Crystal record: ZrPd3Si3Ge (Pm)

This crystal was modelled from ZrPt3Si3Ge (Pm; itself made from PtSi by substitution) by replacing Pt by Pd.

How was it computed?
VASP relaxed the cell in PBEsol, with PBE PAW potentials (Si, Ge_d, Zr_sv, Pd), a 500 eV cutoff, Gaussian smearing of 0.1 eV. A copy was also relaxed with the machine-learned potential PET-MAD-S 1.6.

Computing times, on virtual CPUs of a shared server
Method | k-points | One run
PBEsol (VASP) | 7×10×6 | 3.5 min on 2 CPUs
r2SCAN (VASP) | 7×10×6 | 3.5 min on 6 CPUs
PET-MAD-S 1.6 | n/a | under 1 s on 1 CPU
One run is the wall time to compute the 8-atom cell from scratch, at fixed geometry with those k-points, plus any analysis of its bands, orbitals and charges, which differs between methods.

The density of states is a broadened average over interpolated bands, and can be 20% or more from the value at the Fermi level itself.

Where are the atoms?
The crystal is monoclinic (Pm). Its primitive cell in POSCAR format:
ZrPd3Si3Ge
1.0
5.6214 0 -0.0348
0 3.888 0
-1.1531 0 5.6524
Si Ge Zr Pd
3 1 1 3
Direct
0.6363 0 0.1048
0.1375 0 0.4192
0.8312 0.5 0.61
0.3825 0.5 0.8157
0.0925 0 0.9049
0.5596 0 0.6518
0.4401 0.5 0.2816
0.9202 0.5 0.212

What is known of its stability?
At 0 K, PET-MAD-S 1.6 finds no imaginary vibration in a supercell of 64 atoms.

What does the calculation predict?
Property | PBEsol | PET-MAD-S 1.6
Formation energy (eV/atom) | −0.530 | −0.421
Volume per atom (Å³) | 15.42 | 15.82
Bulk modulus (GPa) | n/a | 125
Density of states at E_F (states/eV per atom) | 0.38 | n/a

It has no band gap in PBEsol, and the states at the Fermi level are mainly Pd d and Zr d.